KCN6O2 (P-1)

The starting structure is a calculated one from the Materials Cloud three-dimensional crystals database, as copied in the data set Massive Atomic Diversity.

We optimised the atoms and lattice with plane-wave HSE06 in our DFT code, keeping the symmetry. We then ran MS1 (VASP) on the result. For comparison we relaxed it with r2SCAN (our DFT code).

Computing times, on virtual CPUs of a shared Intel Xeon server
Method | k-points | One run
HSE06 (our DFT code) | 4×4×3 | 2.7 min on 2 CPUs
HSE06 (VASP) | 3×3×2 | not given
r2SCAN (our DFT code) | 4×4×3 | 2.6 min on 1 CPU
MS1 (VASP) | 4×4×3 | not given
HISS (our DFT code) | 3×3×2 | 2.4 min on 1 CPU
One run is the wall time to compute the 20-atom cell from scratch, at fixed geometry with those k-points, plus any analysis of its bands, orbitals and charges, which differs between methods. Semilocal runs correct the energies, forces and stresses of HSE06 (VASP) and HISS (our DFT code) for a coarse k-mesh, and a single run's time leaves them out.

The formation energy's elemental references include diamond-cubic C. MS1 is a meta-GGA “made simple”, with one fitted parameter. MS1 typically makes a semiconductor's gap 0.6 eV too narrow.

data_KCN6O2
_symmetry_space_group_name_H-M 'P-1'
_symmetry_Int_Tables_number 2
_cell_length_a 5.138
_cell_length_b 7.007
_cell_length_c 8.623
_cell_angle_alpha 69.09
_cell_angle_beta 86.95
_cell_angle_gamma 72.3
loop_
_atom_site_label
_atom_site_fract_x
_atom_site_fract_y
_atom_site_fract_z
C1 0.4347 0.9212 0.0032
N1 0.2018 0.6968 0.0905
N2 0.2355 0.8663 0.2764
N3 0.7274 0.2886 0.0574
N4 0.3021 0.8269 0.1324
N5 0.5809 0.1529 0.1152
N6 0.5535 0.229 0.613
O1 0.3294 0.3388 0.6376
O2 0.5978 0.1963 0.4804
K1 0.0739 0.2888 0.3363

Method | Band gap (eV) | Formation energy (eV/atom) | Volume per atom (Å³)
HSE06 | 4.43 | 0.047 | 13.79
r2SCAN | 3.22 | −0.011 | 13.00
MS1 | 3.48 | n/a | n/a

In HSE06 the gap is direct. In VASP, HSE06 gives a formation energy of 0.003 eV/atom. r2SCAN in our DFT code has no result, as its relaxation didn't settle in 14 steps. The machine-learned potential MACE-MPA-0 has no result, as it relaxes the parent to another structure.

At 0 K, PBEsol in our DFT code finds no imaginary vibration at the zone centre. In HSE06 it is unstable against its elements.